Computed properties of Be3CaO4 (Amm2)

This crystal was derived from Be3ZnO4 (Amm2; itself made from BeO by substitution) by replacing Zn by Ca.

How was it computed?
Our DFT code relaxed the cell in PBE, with our DFT code's soft PAW datasets, plane waves to 420 eV, Gaussian smearing of 0.1 eV. That geometry also served for the hybrid PBE0@PBE (GPAW). A copy was also relaxed with the machine-learned potential SevenNet-0.

Computing times, on virtual CPUs of a shared Intel Xeon (Granite Rapids) server
Method | k-points | One run
PBE (our DFT code) | 13×7×7 | 30 s on 1 CPU
PBE0@PBE (GPAW) | 7×4×4 | not given
SevenNet-0 | n/a | under 1 s on 1 CPU
One run is the wall time to compute the 8-atom cell from scratch, at fixed geometry with those k-points, plus any analysis of its bands, orbitals and charges, which differs between methods.

A machine-learned potential finds that this structure, once disturbed, distorts and gains at least 95 meV per atom.

Where are the atoms?
The crystal is orthorhombic, Amm2 (No. 38), with a = 2.877 Å, b = 6.967 Å, c = 7.817 Å. Its sites are Be 4d (0, 0.174, 0.494), 2b (1/2, 0, 0.814); O 2a (0, 0, 0.375), 4e (1/2, 0.299, 0.469), 2a (0, 0, 0.702); Ca 2b (1/2, 0, 0.184). Ca has 4 O at 2.07 to 2.19 Å; Be has 4 O at 1.53 to 2.03 Å.

What does the calculation predict?
Property | Method and value
Band gap (eV) | PBE gives 3.79, PBE0@PBE gives 6.20
Formation energy (eV/atom) | PBE gives −2.456, SevenNet-0 gives −2.511
Volume per atom (Å³) | PBE gives 9.80, SevenNet-0 gives 9.82
Highest TO phonon at Γ (cm⁻¹) | PBE gives 979, SevenNet-0 gives 976

In PBE the gap is nearly direct; the valence edge is mainly O p; the conduction edge is mainly Ca s, Ca d and O s.

What is known of its stability?
At 0 K, PBE finds it unstable, with imaginary vibration at the zone centre (down to 82i cm⁻¹).